Orthorhombic MoWPt4 from first principles

MoWPt4 was derived from WPt2 (Immm) by making a 1 + 1 superlattice of W and Mo (001) planes.

r2SCAN: meta-GGA DFT (VASP), gave the structure
PET-MAD-S 1.6: machine-learned potential, relaxed for itself

Computing times, on virtual CPUs of a shared Intel Xeon server
Method | k-points | One run
r2SCAN (VASP) | 13×9×4 | not given
r2SCAN (GPAW) | 13×9×4 | 3.5 min on 8 CPUs
OFR2 (VASP) | 13×9×4 | not given
revTPSS (VASP) | 13×9×4 | not given
PET-MAD-S 1.6 | n/a | under 1 s on 1 CPU
PBEsol+DMFT (w2dynamics) | 12×10×4 | not given
One run is the wall time to compute the 6-atom cell from scratch, at fixed geometry with those k-points, plus any analysis of its bands, orbitals and charges, which differs between methods. DMFT's k-points and times are for primitive cells, which can have fewer atoms, and one run covers its bands and all the iterations of its loop.

The density of states is a broadened average over interpolated bands, and can be 20% or more from the value at the Fermi level itself.

data_MoWPt4
_symmetry_space_group_name_H-M 'Pmmm'
_symmetry_Int_Tables_number 47
_cell_length_a 2.768
_cell_length_b 3.963
_cell_length_c 8.308
_cell_angle_alpha 90
_cell_angle_beta 90
_cell_angle_gamma 90
loop_
_atom_site_label
_atom_site_fract_x
_atom_site_fract_y
_atom_site_fract_z
Mo1 0 0 0
W1 0.5 0.5 0.5
Pt1 0 0 0.3369
Pt2 0.5 0.5 0.1636

Property | Method and value
Formation energy (eV/atom) | r2SCAN gives −0.366, PET-MAD-S 1.6 gives −0.366
Volume per atom (Å³) | r2SCAN gives 15.19, PET-MAD-S 1.6 gives 15.17
Bulk modulus (GPa) | PET-MAD-S 1.6 gives 259
Density of states within 0.4 eV of E_F (states/eV per atom) | r2SCAN gives 0.54

It has no band gap in r2SCAN, and the states at the Fermi level are mainly Pt d and Mo d. Dynamical mean-field theory (PBEsol+DMFT in w2dynamics; U = 3.2 eV and J = 0.53 eV on Mo d) describes the paramagnet at 600 K. Such results depend on U and J. The paramagnet is a Fermi liquid. It has a mass enhancement of 1.0 and no large unscreened d moment.

At 0 K, PET-MAD-S 1.6 finds it unstable, with imaginary vibration in a supercell of 48 atoms (down to 89i cm⁻¹).